Computed properties of WMoIr2Co4 (Amm2)

The starting structure is that of WCo3 (P6_3/mmc), with 1/2 of the W replaced by Mo and 1/3 of the Co replaced by Ir in one ordered arrangement.

How was it computed?
The geometry is from PBEsol (VASP, 450 eV cutoff) under symmetry constraints. Single-point runs followed with r2SCAN (VASP). Values from the machine-learned potential PET-OMat-S follow a separate relaxation.

Computing times, on virtual CPUs of a shared server
Method | k-points | One run
PBEsol (VASP) | 8×8×8 | 3.3 min on 8 CPUs
r2SCAN (VASP) | 8×8×8 | 5.1 min on 16 CPUs
PET-OMat-S | n/a | under 1 s on 1 CPU
One run is the wall time to compute the 8-atom cell from scratch, at fixed geometry with those k-points, plus any analysis of its bands, orbitals and charges, which differs between methods.

The density of states is a broadened average over interpolated bands, and can be 20% or more from the value at the Fermi level itself. Bulk WMoIr2Co4 was computed with parallel spins. At its relaxed geometry under PBEsol, one antiparallel start ends within 15 meV per magnetic atom, so the true order is left open.

Where are the atoms?
data_WMoIr2Co4
_symmetry_space_group_name_H-M 'Amm2'
_symmetry_Int_Tables_number 38
_cell_length_a 4.145
_cell_length_b 5.266
_cell_length_c 9.054
_cell_angle_alpha 90
_cell_angle_beta 90
_cell_angle_gamma 90
loop_
_atom_site_label
_atom_site_fract_x
_atom_site_fract_y
_atom_site_fract_z
Co1 0 0 0.8324
Co2 0 0.2457 0.0868
Co3 0.5 0 0.1624
Mo1 0.5 0 0.6658
W1 0 0 0.3257
Ir1 0.5 0.2575 0.42

What does the calculation predict?
Property | PBEsol | PET-OMat-S | r2SCAN
Formation energy (eV/atom) | −0.183 | −0.169 | n/a
Spin moment per atom (μB) | 0.18 | n/a | 0.42
Volume per atom (Å³) | 12.35 | 12.78 | n/a
Bulk modulus (GPa) | n/a | 267 | n/a
Density of states at E_F (states/eV per atom) | 0.79 | n/a | 0.48

It has no band gap in PBEsol, and the states at the Fermi level are mainly Co d.

What is known of its stability?
At 0 K, PET-OMat-S finds no imaginary vibration in a supercell of 64 atoms.